Relaxed structures: Fe3Al2Si4

In Fe3Al2Si4, every Al atom was replaced by Ga or In. Each began in the structure of Fe3Al2Si4, and the atoms and the lattice relaxed within its symmetry.

Fe3Al2Si4 (Cmcm), relaxed in r2SCAN:
{"group": "Cmcm", "cell": {"a": 3.626, "b": 12.122, "c": 9.976}, "sites": [["Al", "8f", 0, 0.4425, 0.1098], ["Fe", "4c", 0, 0.1468, 0.75], ["Fe", "8f", 0, 0.3499, 0.626], ["Si", "4c", 0, 0.0463, 0.25], ["Si", "4c", 0, 0.242, 0.25], ["Si", "8f", 0, 0.1808, 0.5135]]}

Fe3Al2Si4 (Cmcm), relaxed in PBEsol:
{"group": "Cmcm", "cell": {"a": 3.626, "b": 12.109, "c": 9.976}, "sites": [["Al", "8f", 0, 0.4428, 0.1096], ["Fe", "4c", 0, 0.1467, 0.75], ["Fe", "8f", 0, 0.3498, 0.6262], ["Si", "4c", 0, 0.0465, 0.25], ["Si", "4c", 0, 0.2425, 0.25], ["Si", "8f", 0, 0.1803, 0.5132]]}

Fe3Al2Si4 (Cmcm), relaxed in HSE06:
{"group": "Cmcm", "cell": {"a": 3.592, "b": 12.095, "c": 9.945}, "sites": [["Al", "8f", 0, 0.4436, 0.1091], ["Fe", "4c", 0, 0.1453, 0.75], ["Fe", "8f", 0, 0.3491, 0.6266], ["Si", "4c", 0, 0.0479, 0.25], ["Si", "4c", 0, 0.2437, 0.25], ["Si", "8f", 0, 0.1813, 0.5143]]}

Fe3Al2Si4 (Cmcm), relaxed in HISS:
{"group": "Cmcm", "cell": {"a": 3.559, "b": 12.053, "c": 9.885}, "sites": [["Al", "8f", 0, 0.4438, 0.1089], ["Fe", "4c", 0, 0.1446, 0.75], ["Fe", "8f", 0, 0.3488, 0.6271], ["Si", "4c", 0, 0.0487, 0.25], ["Si", "4c", 0, 0.2442, 0.25], ["Si", "8f", 0, 0.182, 0.5149]]}

Fe3Ga2Si4 (Cmcm), relaxed in PBEsol:
{"group": "Cmcm", "cell": {"a": 3.593, "b": 12.172, "c": 10.06}, "sites": [["Fe", "4c", 0, 0.1463, 0.75], ["Fe", "8f", 0, 0.3484, 0.6271], ["Ga", "8f", 0, 0.4447, 0.1067], ["Si", "4c", 0, 0.0468, 0.25], ["Si", "4c", 0, 0.2412, 0.25], ["Si", "8f", 0, 0.181, 0.5147]]}

Fe3Ga2Si4 (Cmcm), relaxed in HSE06:
{"group": "Cmcm", "cell": {"a": 3.568, "b": 12.164, "c": 10.037}, "sites": [["Fe", "4c", 0, 0.1452, 0.75], ["Fe", "8f", 0, 0.347, 0.6277], ["Ga", "8f", 0, 0.4457, 0.1066], ["Si", "4c", 0, 0.0488, 0.25], ["Si", "4c", 0, 0.2431, 0.25], ["Si", "8f", 0, 0.1822, 0.5155]]}

Fe3Ga2Si4 (Cmcm), relaxed in HISS:
{"group": "Cmcm", "cell": {"a": 3.531, "b": 12.113, "c": 9.97}, "sites": [["Fe", "4c", 0, 0.1441, 0.75], ["Fe", "8f", 0, 0.3468, 0.628], ["Ga", "8f", 0, 0.4462, 0.1062], ["Si", "4c", 0, 0.0495, 0.25], ["Si", "4c", 0, 0.2436, 0.25], ["Si", "8f", 0, 0.1828, 0.5165]]}

Fe3In2Si4 (Cmcm), relaxed in PBEsol:
{"group": "Cmcm", "cell": {"a": 3.654, "b": 12.883, "c": 10.434}, "sites": [["Fe", "4c", 0, 0.1526, 0.75], ["Fe", "8f", 0, 0.3409, 0.6295], ["In", "8f", 0, 0.4443, 0.1084], ["Si", "4c", 0, 0.0593, 0.25], ["Si", "4c", 0, 0.2429, 0.25], ["Si", "8f", 0, 0.1873, 0.5112]]}

Fe3In2Si4 (Cmcm), relaxed in HSE06:
{"group": "Cmcm", "cell": {"a": 3.609, "b": 13.032, "c": 10.397}, "sites": [["Fe", "4c", 0, 0.1544, 0.75], ["Fe", "8f", 0, 0.3406, 0.6294], ["In", "8f", 0, 0.4458, 0.109], ["Si", "4c", 0, 0.0644, 0.25], ["Si", "4c", 0, 0.2446, 0.25], ["Si", "8f", 0, 0.1891, 0.5145]]}

Fe3In2Si4 (Cmcm), relaxed in HISS:
{"group": "Cmcm", "cell": {"a": 3.57, "b": 13.021, "c": 10.329}, "sites": [["Fe", "4c", 0, 0.154, 0.75], ["Fe", "8f", 0, 0.3406, 0.6298], ["In", "8f", 0, 0.4464, 0.1089], ["Si", "4c", 0, 0.0657, 0.25], ["Si", "4c", 0, 0.2452, 0.25], ["Si", "8f", 0, 0.1899, 0.5162]]}

Fe3Ga2Si4 (Cmcm), held on the lattice of Fe3Al2Si4, relaxed in r2SCAN:
{"group": "Cmcm", "cell": {"a": 3.626, "b": 12.122, "c": 9.977}, "sites": [["Fe", "4c", 0, 0.1472, 0.75], ["Fe", "8f", 0, 0.3484, 0.6269], ["Ga", "8f", 0, 0.4438, 0.1067], ["Si", "4c", 0, 0.046, 0.25], ["Si", "4c", 0, 0.2408, 0.25], ["Si", "8f", 0, 0.1814, 0.514]]}

Fe3Ga2Si4 (Cmcm), held on the lattice of Fe3Al2Si4, relaxed in PBEsol:
{"group": "Cmcm", "cell": {"a": 3.626, "b": 12.109, "c": 9.976}, "sites": [["Fe", "4c", 0, 0.147, 0.75], ["Fe", "8f", 0, 0.3484, 0.627], ["Ga", "8f", 0, 0.444, 0.1068], ["Si", "4c", 0, 0.0462, 0.25], ["Si", "4c", 0, 0.2414, 0.25], ["Si", "8f", 0, 0.1808, 0.5137]]}

Fe3Ga2Si4 (Cmcm), held on the lattice of Fe3Al2Si4, relaxed in HSE06:
{"group": "Cmcm", "cell": {"a": 3.592, "b": 12.097, "c": 9.945}, "sites": [["Fe", "4c", 0, 0.1454, 0.75], ["Fe", "8f", 0, 0.3473, 0.6276], ["Ga", "8f", 0, 0.4451, 0.1065], ["Si", "4c", 0, 0.0482, 0.25], ["Si", "4c", 0, 0.2432, 0.25], ["Si", "8f", 0, 0.182, 0.5148]]}

Fe3Ga2Si4 (Cmcm), held on the lattice of Fe3Al2Si4, relaxed in HISS:
{"group": "Cmcm", "cell": {"a": 3.559, "b": 12.058, "c": 9.886}, "sites": [["Fe", "4c", 0, 0.1444, 0.75], ["Fe", "8f", 0, 0.347, 0.628], ["Ga", "8f", 0, 0.4456, 0.1061], ["Si", "4c", 0, 0.0489, 0.25], ["Si", "4c", 0, 0.2439, 0.25], ["Si", "8f", 0, 0.1826, 0.5158]]}
